Relaxed structures: Al

The outermost plane of Al on both faces of a (111) film of Al was replaced by Cu, Sn or Sb. The film has 5 atoms in its cell. They relaxed, at the in-plane lattice that an earlier step gave it.

A (111) film of Al, about 12 Å thick, relaxed in PBE (Quantum ESPRESSO):
5
Lattice="2.855 0 0 -1.4275 2.4725 0 0 0 22.3265" pbc="T T F"
Al 1.428 0.824 6.447
Al 0 1.648 8.81
Al 0 0 11.163
Al 1.428 0.824 13.517
Al 0 1.648 15.88

A (111) film of Al, about 12 Å thick, relaxed in r2SCAN+D4 (VASP):
5
Lattice="2.855 0 0 -1.4275 2.4725 0 0 0 22.3265" pbc="T T F"
Al 1.428 0.824 6.556
Al 0 1.648 8.877
Al 0 0 11.163
Al 1.428 0.824 13.45
Al 0 1.648 15.77

A (111) film of Al, about 12 Å thick, with Cu for the outermost Al, relaxed in PBE (Quantum ESPRESSO):
5
Lattice="2.855 0 0 -1.4275 2.4725 0 0 0 22.4309" pbc="T T F"
Cu 1.428 0.824 6.956
Al 0 1.648 8.892
Al 0 0 11.215
Al 1.428 0.824 13.539
Cu 0 1.648 15.475

A (111) film of Al, about 12 Å thick, with Sn for the outermost Al, relaxed in PBE (Quantum ESPRESSO):
5
Lattice="2.855 0 0 -1.4275 2.4725 0 0 0 22.4309" pbc="T T F"
Sn 1.428 0.824 6.092
Al 0 1.648 8.868
Al 0 0 11.215
Al 1.428 0.824 13.562
Sn 0 1.648 16.339

A (111) film of Al, about 12 Å thick, with Sb for the outermost Al, relaxed in PBE (Quantum ESPRESSO):
5
Lattice="2.855 0 0 -1.4275 2.4725 0 0 0 22.4309" pbc="T T F"
Sb 1.428 0.824 5.976
Al 0 1.648 8.831
Al 0 0 11.215
Al 1.428 0.824 13.6
Sb 0 1.648 16.455

A (111) film of Al, about 12 Å thick, with Sb for the outermost Al, relaxed in r2SCAN+D4 (VASP):
5
Lattice="2.855 0 0 -1.4275 2.4725 0 0 0 22.4309" pbc="T T F"
Sb 1.428 0.824 6.134
Al 0 1.648 8.91
Al 0 0 11.215
Al 1.428 0.824 13.521
Sb 0 1.648 16.297
